Relaxed structures: Mo2S3Se

In Mo2S3Se, every Mo atom was replaced by V, Zr, Nb or Re. Each began in the structure of Mo2S3Se, and the atoms and the lattice relaxed within its symmetry.

Mo2S3Se (Pm), relaxed in LDA (VASP):
{"group": "Pm", "cell": {"a": 5.467, "b": 3.159, "c": 6.357, "beta": 106.57}, "sites": [["Mo", "1a", 0.0043, 0, 0.005], ["Mo", "1b", 0.4995, 0.5, 0.0062], ["S", "1a", 0.7526, 0, 0.2556], ["S", "1b", 0.0848, 0.5, 0.7522], ["S", "1b", 0.2514, 0.5, 0.2594], ["Se", "1a", 0.5755, 0, 0.7255]]}

Mo2S3Se (Pm), relaxed in vdW-DF3-opt1 (Quantum ESPRESSO):
{"group": "Pm", "cell": {"a": 5.525, "b": 3.193, "c": 6.463, "beta": 106.43}, "sites": [["Mo", "1a", 0.0043, 0, 0.005], ["Mo", "1b", 0.4994, 0.5, 0.006], ["S", "1a", 0.7515, 0, 0.253], ["S", "1b", 0.0857, 0.5, 0.7546], ["S", "1b", 0.2504, 0.5, 0.2568], ["Se", "1a", 0.5768, 0, 0.7287]]}

Mo2S3Se (Pm), relaxed in r2SCAN+rVV10 (our DFT code):
{"group": "Pm", "cell": {"a": 5.551, "b": 3.208, "c": 6.558, "beta": 106.32}, "sites": [["Mo", "1a", 0.0043, 0, 0.0049], ["Mo", "1b", 0.4991, 0.5, 0.0056], ["S", "1a", 0.7498, 0, 0.2475], ["S", "1b", 0.0871, 0.5, 0.7598], ["S", "1b", 0.2491, 0.5, 0.2516], ["Se", "1a", 0.5785, 0, 0.7346]]}

Mo2S3Se (Pm), relaxed in HSE06+D3(BJ) (our DFT code):
{"group": "Pm", "cell": {"a": 5.443, "b": 3.145, "c": 6.27, "beta": 106.75}, "sites": [["Mo", "1a", 0.0041, 0, 0.0048], ["Mo", "1b", 0.4996, 0.5, 0.0062], ["S", "1a", 0.7542, 0, 0.2592], ["S", "1b", 0.0835, 0.5, 0.7484], ["S", "1b", 0.2521, 0.5, 0.2622], ["Se", "1a", 0.5745, 0, 0.7232]]}

Mo2S3Se (Pm), relaxed in vdW-DF-C09 (SIESTA):
{"group": "Pm", "cell": {"a": 5.521, "b": 3.192, "c": 6.417, "beta": 106.57}, "sites": [["Mo", "1a", 0.0046, 0, 0.0051], ["Mo", "1b", 0.4993, 0.5, 0.0066], ["S", "1a", 0.7531, 0, 0.2568], ["S", "1b", 0.0846, 0.5, 0.7514], ["S", "1b", 0.2516, 0.5, 0.2605], ["Se", "1a", 0.5747, 0, 0.7236]]}

V2S3Se (Pm), spin-polarized, relaxed in r2SCAN+D3(BJ) (our DFT code):
{"group": "Pm", "cell": {"a": 5.554, "b": 3.208, "c": 6.359, "beta": 106.74}, "sites": [["S", "1a", 0.747, 0, 0.2411], ["S", "1b", 0.0889, 0.5, 0.7637], ["S", "1b", 0.2475, 0.5, 0.2477], ["Se", "1a", 0.5801, 0, 0.7378], ["V", "1a", 0.0056, 0, 0.0058], ["V", "1b", 0.4989, 0.5, 0.0079]]}

V2S3Se (Pm), spin-polarized, relaxed in rVV10 (our DFT code):
{"group": "Pm", "cell": {"a": 5.633, "b": 3.254, "c": 6.347, "beta": 106.92}, "sites": [["S", "1a", 0.7473, 0, 0.2432], ["S", "1b", 0.0882, 0.5, 0.7609], ["S", "1b", 0.2481, 0.5, 0.251], ["Se", "1a", 0.579, 0, 0.7327], ["V", "1a", 0.0064, 0, 0.0069], ["V", "1b", 0.4989, 0.5, 0.0092]]}

V2S3Se (Pm), spin-polarized, relaxed in r2SCAN+rVV10 (our DFT code):
{"group": "Pm", "cell": {"a": 5.566, "b": 3.214, "c": 6.414, "beta": 106.62}, "sites": [["S", "1a", 0.7463, 0, 0.2391], ["S", "1b", 0.0895, 0.5, 0.7656], ["S", "1b", 0.247, 0.5, 0.2459], ["Se", "1a", 0.5808, 0, 0.7398], ["V", "1a", 0.0056, 0, 0.0058], ["V", "1b", 0.4988, 0.5, 0.0077]]}

V2S3Se (Pm), spin-polarized, relaxed in HSE06+D3(BJ) (our DFT code):
{"group": "Pm", "cell": {"a": 5.451, "b": 3.148, "c": 6.141, "beta": 107.07}, "sites": [["S", "1a", 0.7505, 0, 0.2499], ["S", "1b", 0.0862, 0.5, 0.7553], ["S", "1b", 0.2499, 0.5, 0.2552], ["Se", "1a", 0.5769, 0, 0.7298], ["V", "1a", 0.0054, 0, 0.0056], ["V", "1b", 0.4992, 0.5, 0.0082]]}

Zr2S3Se (Pm), relaxed in r2SCAN+D3(BJ) (our DFT code):
{"group": "Pm", "cell": {"a": 6.219, "b": 3.595, "c": 6.566, "beta": 108.12}, "sites": [["S", "1a", 0.7582, 0, 0.2539], ["S", "1b", 0.0893, 0.5, 0.7506], ["S", "1b", 0.2434, 0.5, 0.2502], ["Se", "1a", 0.5715, 0, 0.7354], ["Zr", "1a", 0.999, 0, 0.9879], ["Zr", "1b", 0.5066, 0.5, 0.026]]}

Zr2S3Se (Pm), relaxed in rVV10 (our DFT code):
{"group": "Pm", "cell": {"a": 6.281, "b": 3.635, "c": 6.556, "beta": 108.21}, "sites": [["S", "1a", 0.762, 0, 0.2592], ["S", "1b", 0.0898, 0.5, 0.7453], ["S", "1b", 0.2415, 0.5, 0.2518], ["Se", "1a", 0.5682, 0, 0.7327], ["Zr", "1a", 0.9969, 0, 0.9802], ["Zr", "1b", 0.5096, 0.5, 0.0347]]}

Zr2S3Se (Pm), relaxed in r2SCAN+rVV10 (our DFT code):
{"group": "Pm", "cell": {"a": 6.226, "b": 3.598, "c": 6.587, "beta": 108.05}, "sites": [["S", "1a", 0.758, 0, 0.2534], ["S", "1b", 0.0896, 0.5, 0.7511], ["S", "1b", 0.2431, 0.5, 0.2496], ["Se", "1a", 0.5718, 0, 0.7361], ["Zr", "1a", 0.9989, 0, 0.9877], ["Zr", "1b", 0.5066, 0.5, 0.0261]]}

Zr2S3Se (Pm), relaxed in HSE06+D3(BJ) (our DFT code):
{"group": "Pm", "cell": {"a": 6.142, "b": 3.55, "c": 6.345, "beta": 108.64}, "sites": [["S", "1a", 0.7613, 0, 0.2623], ["S", "1b", 0.0868, 0.5, 0.7424], ["S", "1b", 0.2461, 0.5, 0.2589], ["Se", "1a", 0.5681, 0, 0.726], ["Zr", "1a", 0.9995, 0, 0.9898], ["Zr", "1b", 0.5061, 0.5, 0.0246]]}

Nb2S3Se (Pm), relaxed in r2SCAN+D3(BJ) (our DFT code):
{"group": "Pm", "cell": {"a": 5.835, "b": 3.366, "c": 6.443, "beta": 107.44}, "sites": [["Nb", "1a", 0.0136, 0, 0.0052], ["Nb", "1b", 0.4905, 0.5, 0.0086], ["S", "1a", 0.7526, 0, 0.2474], ["S", "1b", 0.0831, 0.5, 0.7496], ["S", "1b", 0.249, 0.5, 0.2608], ["Se", "1a", 0.5791, 0, 0.7324]]}

Nb2S3Se (Pm), relaxed in rVV10 (our DFT code):
{"group": "Pm", "cell": {"a": 5.905, "b": 3.408, "c": 6.487, "beta": 107.44}, "sites": [["Nb", "1a", 0.0122, 0, 0.0056], ["Nb", "1b", 0.4927, 0.5, 0.0092], ["S", "1a", 0.7522, 0, 0.25], ["S", "1b", 0.0834, 0.5, 0.7488], ["S", "1b", 0.2496, 0.5, 0.2624], ["Se", "1a", 0.5778, 0, 0.7281]]}

Nb2S3Se (Pm), relaxed in r2SCAN+rVV10 (our DFT code):
{"group": "Pm", "cell": {"a": 5.844, "b": 3.372, "c": 6.482, "beta": 107.35}, "sites": [["Nb", "1a", 0.0136, 0, 0.0052], ["Nb", "1b", 0.4905, 0.5, 0.0085], ["S", "1a", 0.7521, 0, 0.246], ["S", "1b", 0.0836, 0.5, 0.7511], ["S", "1b", 0.2487, 0.5, 0.2594], ["Se", "1a", 0.5796, 0, 0.7339]]}

Nb2S3Se (Pm), relaxed in HSE06+D3(BJ) (our DFT code):
{"group": "Pm", "cell": {"a": 5.745, "b": 3.305, "c": 6.204, "beta": 107.79}, "sites": [["Nb", "1a", 0.0154, 0, 0.0052], ["Nb", "1b", 0.4884, 0.5, 0.0089], ["S", "1a", 0.7566, 0, 0.2562], ["S", "1b", 0.0794, 0.5, 0.7379], ["S", "1b", 0.2513, 0.5, 0.2715], ["Se", "1a", 0.577, 0, 0.7242]]}

Re2S3Se (Pm), unstable to distortion according to a learned potential, relaxed in r2SCAN+D3(BJ) (our DFT code) (doubtful):
{"group": "Pm", "cell": {"a": 5.828, "b": 3.054, "c": 6.473, "beta": 106.55}, "sites": [["Re", "1a", 0.0341, 0, 0.0062], ["Re", "1b", 0.4548, 0.5, 0.0063], ["S", "1a", 0.7466, 0, 0.2216], ["S", "1b", 0.0821, 0.5, 0.7408], ["S", "1b", 0.2488, 0.5, 0.2717], ["Se", "1a", 0.6016, 0, 0.7574]]}

Re2S3Se (Pm), unstable to distortion according to a learned potential, relaxed in rVV10 (our DFT code):
{"group": "Pm", "cell": {"a": 5.849, "b": 3.112, "c": 6.558, "beta": 106.54}, "sites": [["Re", "1a", 0.0385, 0, 0.0069], ["Re", "1b", 0.4521, 0.5, 0.0064], ["S", "1a", 0.7474, 0, 0.223], ["S", "1b", 0.0786, 0.5, 0.7356], ["S", "1b", 0.2507, 0.5, 0.2778], ["Se", "1a", 0.6007, 0, 0.7543]]}

Re2S3Se (Pm), unstable to distortion according to a learned potential, relaxed in LDA (VASP):
{"group": "Pm", "cell": {"a": 5.714, "b": 3.024, "c": 6.423, "beta": 106.68}, "sites": [["Re", "1a", 0.038, 0, 0.007], ["Re", "1b", 0.4513, 0.5, 0.0063], ["S", "1a", 0.7492, 0, 0.2238], ["S", "1b", 0.0759, 0.5, 0.7314], ["S", "1b", 0.2531, 0.5, 0.2814], ["Se", "1a", 0.6004, 0, 0.7541]]}

Re2S3Se (Pm), unstable to distortion according to a learned potential, relaxed in vdW-DF3-opt1 (Quantum ESPRESSO):
{"group": "Pm", "cell": {"a": 5.747, "b": 3.052, "c": 6.51, "beta": 106.47}, "sites": [["Re", "1a", 0.0381, 0, 0.0068], ["Re", "1b", 0.4517, 0.5, 0.0063], ["S", "1a", 0.7481, 0, 0.2225], ["S", "1b", 0.0777, 0.5, 0.7346], ["S", "1b", 0.2515, 0.5, 0.2781], ["Se", "1a", 0.6009, 0, 0.7558]]}

Re2S3Se (Pm), unstable to distortion according to a learned potential, relaxed in r2SCAN+rVV10 (our DFT code):
{"group": "Pm", "cell": {"a": 5.803, "b": 3.057, "c": 6.531, "beta": 106.39}, "sites": [["Re", "1a", 0.0354, 0, 0.0062], ["Re", "1b", 0.4539, 0.5, 0.0062], ["S", "1a", 0.7463, 0, 0.2201], ["S", "1b", 0.0819, 0.5, 0.7412], ["S", "1b", 0.2485, 0.5, 0.2711], ["Se", "1a", 0.602, 0, 0.7591]]}

Re2S3Se (Pm), unstable to distortion according to a learned potential, relaxed in HSE06+D3(BJ) (our DFT code):
{"group": "Pm", "cell": {"a": 5.896, "b": 3.004, "c": 6.133, "beta": 107.72}, "sites": [["Re", "1a", 0.028, 0, 0.0066], ["Re", "1b", 0.4575, 0.5, 0.0062], ["S", "1a", 0.7504, 0, 0.2314], ["S", "1b", 0.0798, 0.5, 0.7344], ["S", "1b", 0.2536, 0.5, 0.2789], ["Se", "1a", 0.5987, 0, 0.7465]]}

Re2S3Se (Pm), unstable to distortion according to a learned potential, relaxed in vdW-DF-C09 (SIESTA):
{"group": "Pm", "cell": {"a": 5.728, "b": 3.053, "c": 6.405, "beta": 106.63}, "sites": [["Re", "1a", 0.0384, 0, 0.0075], ["Re", "1b", 0.4514, 0.5, 0.0072], ["S", "1a", 0.7496, 0, 0.2287], ["S", "1b", 0.0767, 0.5, 0.7291], ["S", "1b", 0.2535, 0.5, 0.2845], ["Se", "1a", 0.5984, 0, 0.747]]}

V2S3Se (Pm), held on the lattice of Mo2S3Se, spin-polarized, relaxed in r2SCAN+D3(BJ) (our DFT code):
{"group": "Pm", "cell": {"a": 5.545, "b": 3.203, "c": 6.512, "beta": 106.39}, "sites": [["S", "1a", 0.7453, 0, 0.2356], ["S", "1b", 0.0903, 0.5, 0.7694], ["S", "1b", 0.2464, 0.5, 0.2425], ["Se", "1a", 0.5816, 0, 0.7432], ["V", "1a", 0.0056, 0, 0.006], ["V", "1b", 0.4988, 0.5, 0.0073]]}

V2S3Se (Pm), held on the lattice of Mo2S3Se, spin-polarized, relaxed in rVV10 (our DFT code):
{"group": "Pm", "cell": {"a": 5.629, "b": 3.253, "c": 6.55, "beta": 106.51}, "sites": [["S", "1a", 0.7453, 0, 0.2362], ["S", "1b", 0.09, 0.5, 0.7685], ["S", "1b", 0.2468, 0.5, 0.2442], ["Se", "1a", 0.5808, 0, 0.7399], ["V", "1a", 0.0062, 0, 0.0068], ["V", "1b", 0.4988, 0.5, 0.0084]]}

V2S3Se (Pm), held on the lattice of Mo2S3Se, spin-polarized, relaxed in r2SCAN+rVV10 (our DFT code):
{"group": "Pm", "cell": {"a": 5.551, "b": 3.208, "c": 6.557, "beta": 106.3}, "sites": [["S", "1a", 0.7448, 0, 0.2342], ["S", "1b", 0.0908, 0.5, 0.7709], ["S", "1b", 0.246, 0.5, 0.241], ["Se", "1a", 0.5821, 0, 0.7449], ["V", "1a", 0.0055, 0, 0.0059], ["V", "1b", 0.4988, 0.5, 0.0072]]}

V2S3Se (Pm), held on the lattice of Mo2S3Se, spin-polarized, relaxed in HSE06+D3(BJ) (our DFT code):
{"group": "Pm", "cell": {"a": 5.443, "b": 3.145, "c": 6.264, "beta": 106.75}, "sites": [["S", "1a", 0.7489, 0, 0.2452], ["S", "1b", 0.0874, 0.5, 0.7603], ["S", "1b", 0.2489, 0.5, 0.2508], ["Se", "1a", 0.5783, 0, 0.7343], ["V", "1a", 0.0053, 0, 0.0057], ["V", "1b", 0.4991, 0.5, 0.0076]]}
